Orthorhombic HfNb2IrO8 from first principles

The starting structure is that of IrO2 (P4_2/mnm), with 1/2 of the Ir replaced by Nb and 1/4 of the Ir replaced by Hf in one ordered arrangement.

How was it computed?
r2SCAN: meta-GGA DFT (our DFT code), gave the structure
PBEsol: plane-wave DFT (our DFT code), relaxed for itself
MACE-MPA-0: machine-learned potential, relaxed for itself

Computing times, on virtual CPUs of a shared AMD EPYC server
Method | k-points | One run
r2SCAN (our DFT code) | 6×6×5 | 54 s on 1 CPU
r2SCAN (VASP) | 6×6×5 | not given
PBEsol (our DFT code) | 6×6×5 | 26 s on 1 CPU
r2SCAN (our DFT code, second run) | 6×6×5 | 29 s on 1 CPU
r2SCAN-L (VASP) | 6×6×5 | not given
HSE06 (our DFT code) | 6×6×5 | 65 s on 4 CPUs
HSEsol (our DFT code) | 6×6×5 | 52 s on 4 CPUs
MACE-MPA-0 | n/a | under 1 s on 1 CPU
PBEsol+DMFT (w2dynamics) | 8×8×6 | not given
One run is the wall time to compute the 12-atom cell from scratch, at fixed geometry with those k-points, plus any analysis of its bands, orbitals and charges, which differs between methods. DMFT's k-points and times are for primitive cells, which can have fewer atoms, and one run covers its bands and all the iterations of its loop.

The density of states is a broadened average over interpolated bands, and can be 20% or more from the value at the Fermi level itself.

What does the calculation predict?
Property | Method and value
Formation energy (eV/atom) | r2SCAN gives −2.612, PBEsol gives −2.438, MACE-MPA-0 gives −2.476
Volume per atom (Å³) | r2SCAN gives 11.76, PBEsol gives 11.63, MACE-MPA-0 gives 12.10
Bulk modulus (GPa) | PBEsol gives 250, MACE-MPA-0 gives 234
Density of states within 0.4 eV of E_F (states/eV per atom) | r2SCAN gives 0.14, PBEsol gives 0.14
Shear modulus (GPa) | PBEsol gives 95, MACE-MPA-0 gives 79

It has no band gap in r2SCAN, and the states at the Fermi level are mainly Nb d. It has none in HSE06 or HSEsol either. Dynamical mean-field theory (PBEsol+DMFT in w2dynamics; U = 3.1 eV and J = 0.48 eV on Nb d; a static U of 8 eV on O p) describes the paramagnet at 600 K. Such results depend on U and J, and some true Mott insulators stay metals. The paramagnet is a Fermi liquid. It has a mass enhancement of 1.2 and no large unscreened d moment.

What is known of its stability?
At 0 K, PBEsol finds no imaginary vibration at the zone centre.

Where are the atoms?
data_HfNb2IrO8
_symmetry_space_group_name_H-M 'Cmmm'
_symmetry_Int_Tables_number 65
_cell_length_a 6.787
_cell_length_b 6.818
_cell_length_c 6.097
_cell_angle_alpha 90
_cell_angle_beta 90
_cell_angle_gamma 90
loop_
_atom_site_label
_atom_site_fract_x
_atom_site_fract_y
_atom_site_fract_z
O1 0 0.2985 0
O2 0.2066 0 0.2471
O3 0 0.3073 0.5
Nb1 0 0.5 0.2387
Hf1 0 0 0.5
Ir1 0 0 0